Trigonal Cr2Co2C from first principles

Cr2Co2C was built from Cr2Rh2C (R-3m) by replacing Rh by Co.

Method
The geometry is from r2SCAN (VASP, 520 eV cutoff) under symmetry constraints. Values from PBEsol (VASP), the machine-learned potential MACE-MPA-0 and vdW-DF2 (VASP) follow a separate relaxation.

Computing times, on virtual CPUs of a shared Intel Xeon server
Method | k-points | One run
r2SCAN (VASP) | 15×15×15 | 5.5 min on 12 CPUs
PBEsol (VASP) | 15×15×15 | 4.1 min on 4 CPUs
vdW-DF2 (VASP) | 15×15×15 | 4.7 min on 4 CPUs
MACE-MPA-0 | n/a | under 1 s on 1 CPU
One run is the wall time to compute the 5-atom cell from scratch, at fixed geometry with those k-points, plus any analysis of its bands, orbitals and charges, which differs between methods.

r2SCAN tends to overstate a metal's moments. The formation energy's elemental references include diamond-cubic C. vdW-DF2 is the second nonlocal van der Waals functional, made for molecules. The density of states is a broadened average over interpolated bands, and can be 20% or more from the value at the Fermi level itself. Bulk Cr2Co2C was computed with parallel spins. At its relaxed geometry under PBEsol, one antiparallel start ends about 55 meV per magnetic atom higher, and no other order was tried. That test may not hold for r2SCAN, which finds much larger moments.

Structure
The crystal is trigonal (R-3m). Its primitive cell in POSCAR format:
Cr2Co2C
1.0
2.7134 0 0
-1.3567 -2.3499 0
0 1.5666 -8.2679
C Cr Co
1 2 2
Direct
0 0 0
0.6205 0.241 0.8615
0.3795 0.759 0.1385
0.872 0.744 0.616
0.128 0.256 0.384

Stability
At 0 K, MACE-MPA-0 finds no imaginary vibration in a supercell of 80 atoms. In r2SCAN it is unstable against its elements.

Properties
Property | r2SCAN | PBEsol | MACE-MPA-0 | vdW-DF2
Formation energy (eV/atom) | 0.226 | 0.079 | 0.052 | 0.110
Spin moment per atom (μB) | 1.08 | 0.50 | n/a | 0.56
Volume per atom (Å³) | 10.54 | 9.89 | 10.17 | 10.97
Bulk modulus (GPa) | n/a | n/a | 214 | n/a
Density of states at E_F (states/eV per atom) | 0.85 | 1.26 | n/a | 1.39

It has no band gap in r2SCAN, and the states at the Fermi level are mainly Cr d and Co d.